Trigonal Sn6H12N3OP from first principles

Sn6H12N3OP was derived from C6H12N3OP (R3m) by replacing C by Sn.

Method
The geometry is from HSE06+D3 (VASP, 520 eV cutoff) under symmetry constraints. Single-point runs followed with the hybrid HISS+SOC (our DFT code). Values from r2SCAN+D3(BJ) (our DFT code) follow a separate relaxation.

Computing times, on virtual CPUs of a shared AMD EPYC server
Method | k-points | One run
HSE06+D3 (VASP) | 3×3×3 | not given
r2SCAN+D3(BJ) (our DFT code) | 3×3×3 | 44 s on 1 CPU
MS1 (VASP) | 3×3×3 | not given
r2SCAN+rVV10 (our DFT code) | 3×3×3 | 30 s on 1 CPU
HISS+SOC (our DFT code) | 2×2×2 | 92 s on 6 CPUs
HSE06+BSE (VASP) | 4×4×4 | not given
One run is the wall time to compute the 23-atom cell from scratch, at fixed geometry with those k-points, plus any analysis of its bands, orbitals and charges, which differs between methods. Semilocal runs correct the energies, forces and stresses of HSE06+D3 (VASP) for a coarse k-mesh, and a single run's time leaves them out. The time of a method with +BSE in its name includes its semilocal bands and screening, but not the run whose gap it borrows.

The formation energy's elemental references include orthorhombic P. HSE06+D3 (VASP): In tests on layered crystals, this functional mostly had a layer's own lattice within 1%, but put the layers 2 to 3% too far apart. HISS is a doubly range-separated hybrid on PBE, with exact exchange only at middle range. The HSE06+D3 k-mesh is coarse, which can put its gap about 0.05 eV off.

Structure
The crystal is trigonal, R3m (No. 160, hexagonal axes), with a = 12.324 Å, c = 9.075 Å. Its sites are H 18c (0.2948, 0.0319, 0.050), 9b (0.1658, 0.3316, 0.317), 9b (0.0868, 0.1737, 0.579); Sn 9b (0.2142, 0.1071, 0.094), 9b (0.0924, 0.1849, 0.392); N 9b (0.1775, 0.0887, 0.315); O 3a (0, 0, 0.799); P 3a (0, 0, 0.964).

Stability
At 0 K, rVV10 in our DFT code finds a vibration that is very soft or unstable. In r2SCAN+D3(BJ) it is unstable against its elements.

Properties
Property | HSE06+D3 | r2SCAN+D3(BJ) | HISS+SOC
Band gap (eV) | 3.35 | 2.38 | 3.76
Formation energy (eV/atom) | n/a | 0.180 | n/a
Volume per atom (Å³) | 17.30 | 16.41 | n/a
Harmonic-mean electron mass (m_e) | n/a | 0.768 | n/a

In HSE06+D3 the gap is direct. rVV10 in our DFT code disagrees on the harmonic-mean electron mass, giving 0.969 m_e. Excitons were added by the Bethe-Salpeter equation (HSE06+BSE, in VASP), on r2SCAN bands moved rigidly to the gap of HSE06+D3. In tests, such excitons' binding energies lay 10 to 90% above those of published calculations. The ions are held still. In a polar crystal their screening weakens the real binding, at times severalfold if it is well under 1 eV. HSE06's gap is often 1 to 3 eV too narrow in a wide-gap crystal, and about 1 eV in a thin film, which puts the excitons too low by as much, and an index up to 15% too high. In HSE06+BSE, the lowest direct exciton's binding energy is 1.05 eV and the lowest bright exciton's energy is 2.66 eV. The binding energy counts from the smallest direct gap, and that exciton is dark or weak.